Tetragonal V3PtZn8 from first principles

The starting structure is that of VZn3 (Pm-3m), with 1/9 of the Zn replaced by Pt in one ordered arrangement.

How was it computed?
PBE: plane-wave DFT (our DFT code), gave the structure
MACE-MPA-0: machine-learned potential, relaxed for itself
r2SCAN: meta-GGA DFT (GPAW), at the PBE geometry
LDA: plane-wave DFT (VASP), at the PBE geometry

Computing times, on virtual CPUs of a shared Intel Xeon (Granite Rapids) server
Method | k-points | One run
PBE (our DFT code) | 9×9×3 | 2 min on 2 CPUs
LDA (VASP) | 9×9×3 | not given
r2SCAN (GPAW) | 9×9×3 | not given
MACE-MPA-0 | n/a | under 1 s on 1 CPU
One run is the wall time to compute the 12-atom cell from scratch, at fixed geometry with those k-points, plus any analysis of its bands, orbitals and charges, which differs between methods.

The density of states is a broadened average over interpolated bands, and can be 20% or more from the value at the Fermi level itself. Bulk V3PtZn8 was computed with parallel spins. At its relaxed geometry under PBE, the lower of two antiparallel starts ends about 15 meV per magnetic atom lower, so the moment, gap and stability given are not the ground state's.

Where are the atoms?
Tetragonal, P4/mmm (No. 123), with a = 3.815 Å, c = 11.735 Å
V 2g (0, 0, 0.3364), 1a (0, 0, 0)
Zn 4i (0, 1/2, 0.1687), 2h (1/2, 1/2, 0.3348), 2e (0, 1/2, 1/2)
Pt 1c (1/2, 1/2, 0)

What is known of its stability?
At 0 K, MACE-MPA-0 finds no imaginary vibration in a supercell of 48 atoms.

What does the calculation predict?
Property | Method and value
Formation energy (eV/atom) | MACE-MPA-0 gives −0.095
Spin moment per atom (μB) | r2SCAN gives 0.37, LDA gives 0.00
Volume per atom (Å³) | MACE-MPA-0 gives 14.29
Bulk modulus (GPa) | MACE-MPA-0 gives 130
Density of states within 0.4 eV of E_F (states/eV per atom) | r2SCAN gives 0.48, LDA gives 0.70